Relaxed structures: InGa2AlO6

One point defect at a time was put into InGa2AlO6: O vacancy (next to 1 Ga and 2 In); O vacancy (next to 1 Al and 2 Ga). The perfect cell has 30 atoms. Its lattice was held, and the atoms relaxed.

InGa2AlO6 (Cm), relaxed in PBEsol (Quantum ESPRESSO):
{"group": "Cm", "cell": {"a": 12.244, "b": 3.088, "c": 6.025, "beta": 103.73}, "sites": [["Al", "2a", 0.0937, 0, 0.7989], ["Ga", "2a", 0.1602, 0.5, 0.3185], ["Ga", "2a", 0.3399, 0, 0.6746], ["In", "2a", 0.4025, 0.5, 0.1876], ["O", "2a", 0.0064, 0.5, 0.2797], ["O", "2a", 0.0119, 0.5, 0.7621], ["O", "2a", 0.1667, 0, 0.103], ["O", "2a", 0.1696, 0, 0.5701], ["O", "2a", 0.3223, 0.5, 0.447], ["O", "2a", 0.327, 0.5, 0.8586]]}

A neutral O vacancy (next to 1 Ga and 2 In) in InGa2AlO6 (Cm), 30-atom cell, relaxed in PBEsol (Quantum ESPRESSO):
29
Lattice="-1.4048 3.0881 5.8585 -4.7171 1.5441 -5.832 -6.1218 -4.6322 0.0265" pbc="T T T"
O -5.021 -0.037 -4.203
Ga -9.305 -1.556 -3.99
O -7.523 -1.506 -3.235
O -9.606 0.063 -2.496
O -3.454 1.558 -2.505
Ga -7.681 -3.068 -1.857
Ga -7.645 -0.005 -1.824
O -5.654 -0.003 -1.411
O -5.634 3.092 -1.4
Al -4.744 -1.545 -1.178
Al -10.851 0.007 -1.151
Al -4.727 1.535 -1.185
O -1.946 -0.01 -0.817
O -8.001 -1.552 -0.709
O -7.966 1.562 -0.708
O -4.397 -1.491 0.623
O -10.429 0.011 0.616
O -4.385 1.481 0.623
In -1.427 -0.005 1.109
In -7.321 -1.294 1.236
In -7.314 1.302 1.242
O -6.437 -3.047 1.634
Ga -4.576 3.099 1.821
Ga -4.58 0 1.937
O -8.929 -1.582 2.613
O -2.791 -0.005 2.634
O -4.901 1.465 3.334
Ga -2.901 1.532 3.981
O -7.069 -0.003 4.397

A neutral O vacancy (next to 1 Al and 2 Ga) in InGa2AlO6 (Cm), 30-atom cell, relaxed in PBEsol (Quantum ESPRESSO):
29
Lattice="-1.4048 3.0881 5.8585 -4.7171 1.5441 -5.832 -6.1218 -4.6322 0.0265" pbc="T T T"
Ga -9.173 -1.798 -4.646
O -7.688 -1.551 -3.253
O -9.558 0.224 -2.411
O -3.486 1.323 -2.364
Ga -7.75 -3.055 -1.872
Ga -7.729 0.023 -1.839
O -5.749 -2.992 -1.433
O -5.722 0.015 -1.418
O -5.587 3.126 -1.383
Al -4.763 -1.487 -1.191
Al -4.733 1.541 -1.077
O -8.157 -1.519 -0.76
O -1.77 0.014 -0.757
O -7.921 1.571 -0.695
O -4.215 -1.495 0.524
O -4.26 1.504 0.691
In -7.531 -1.588 1.13
In -1.389 0.071 1.195
In -7.558 1.563 1.268
O -6.326 3.121 1.484
O -6.262 -3.052 1.708
O -6.427 -0.02 1.671
Ga -4.585 -0.092 1.882
Ga -4.657 2.918 2.179
O -8.917 -1.554 2.646
O -2.782 0.029 2.659
O -4.845 1.521 3.45
Ga -2.86 1.539 4.059
Al -6.189 -1.444 4.533
